Relaxed structures: Ir3Au

The crystal structure of Ir3Au was changed from I4/mmm to P4/mmm or R-3m. The composition was held, and the atoms and the lattice relaxed within each structure's symmetry.

Ir3Au (I4/mmm), relaxed in OFR2 (VASP):
{"group": "I4/mmm", "cell": {"a": 3.898, "c": 7.787}, "sites": [["Au", "2a", 0, 0, 0], ["Ir", "2b", 0, 0, 0.5], ["Ir", "4d", 0, 0.5, 0.25]]}

Ir3Au (P4/mmm), relaxed in PBEsol (VASP):
{"group": "P4/mmm", "cell": {"a": 2.748, "c": 7.835}, "sites": [["Au", "1a", 0, 0, 0], ["Ir", "1b", 0, 0, 0.5], ["Ir", "2h", 0.5, 0.5, 0.2659]]}

Ir3Au (P4/mmm), relaxed in OFR2 (VASP):
{"group": "P4/mmm", "cell": {"a": 2.752, "c": 7.854}, "sites": [["Au", "1a", 0, 0, 0], ["Ir", "1b", 0, 0, 0.5], ["Ir", "2h", 0.5, 0.5, 0.2664]]}

Ir3Au (R-3m), relaxed in r2SCAN (VASP):
{"group": "R-3m", "cell": {"a": 2.76, "c": 27.369}, "sites": [["Au", "3a", 0, 0, 0], ["Ir", "3b", 0, 0, 0.5], ["Ir", "6c", 0, 0, 0.2457]]}

Ir3Au (R-3m), relaxed in OFR2 (VASP):
{"group": "R-3m", "cell": {"a": 2.748, "c": 27.221}, "sites": [["Au", "3a", 0, 0, 0], ["Ir", "3b", 0, 0, 0.5], ["Ir", "6c", 0, 0, 0.246]]}
